Relaxed structures: Mo2S3Se

In Mo2S3Se, one Mo atom in 8 (next to 6 S) was replaced by V, Fe or Ga. All runs used one cell of 24 atoms, in which the atoms and the lattice relaxed.

V substituting for Mo (next to 6 S) in Mo2S3Se (R3m), 1 in 8, relaxed in PBE+D3(BJ) (VASP):
{"group": "R3m", "cell": {"a": 6.384, "c": 35.651}, "sites": [["Mo", "3a", 0, 0, 0.9974], ["Mo", "9b", 0.1667, 0.3334, 0.3307], ["Mo", "9b", 0.1668, 0.3337, 0.8349], ["S", "3a", 0, 0, 0.125], ["S", "3a", 0, 0, 0.2113], ["S", "3a", 0, 0, 0.6213], ["S", "9b", 0.0003, 0.5002, 0.6212], ["S", "9b", 0.0066, 0.5033, 0.1259], ["S", "9b", 0.0068, 0.5034, 0.2104], ["Se", "3a", 0, 0, 0.7124], ["Se", "9b", 0.1667, 0.3335, 0.0456], ["V", "3a", 0, 0, 0.5015]]}

Fe substituting for Mo (next to 6 S) in Mo2S3Se (R3m), 1 in 8, spin-polarized, relaxed in PBE+D3(BJ) (VASP):
{"group": "R3m", "cell": {"a": 6.371, "c": 36.154}, "sites": [["Fe", "3a", 0, 0, 0.4987], ["Mo", "3a", 0, 0, 0.0024], ["Mo", "9b", 0.0002, 0.5001, 0.0023], ["Mo", "9b", 0.0021, 0.501, 0.4988], ["S", "3a", 0, 0, 0.3781], ["S", "3a", 0, 0, 0.789], ["S", "3a", 0, 0, 0.8752], ["S", "9b", 0.1669, 0.3338, 0.7115], ["S", "9b", 0.1711, 0.3421, 0.1239], ["S", "9b", 0.1714, 0.3428, 0.2067], ["Se", "3a", 0, 0, 0.2878], ["Se", "9b", 0.1667, 0.3334, 0.6214]]}

Ga substituting for Mo (next to 6 S) in Mo2S3Se (R3m), 1 in 8, relaxed in PBE+D3(BJ) (VASP):
{"group": "R3m", "cell": {"a": 6.472, "c": 35.636}, "sites": [["Ga", "3a", 0, 0, 0.5055], ["Mo", "3a", 0, 0, 0.9975], ["Mo", "9b", 0.0031, 0.5015, 0.5001], ["Mo", "9b", 0.1669, 0.3338, 0.3311], ["S", "3a", 0, 0, 0.1242], ["S", "3a", 0, 0, 0.2093], ["S", "3a", 0, 0, 0.6219], ["S", "9b", 0.1669, 0.3339, 0.4582], ["S", "9b", 0.1671, 0.3342, 0.9552], ["S", "9b", 0.1735, 0.347, 0.5446], ["Se", "3a", 0, 0, 0.7126], ["Se", "9b", 0.0004, 0.5002, 0.7121]]}
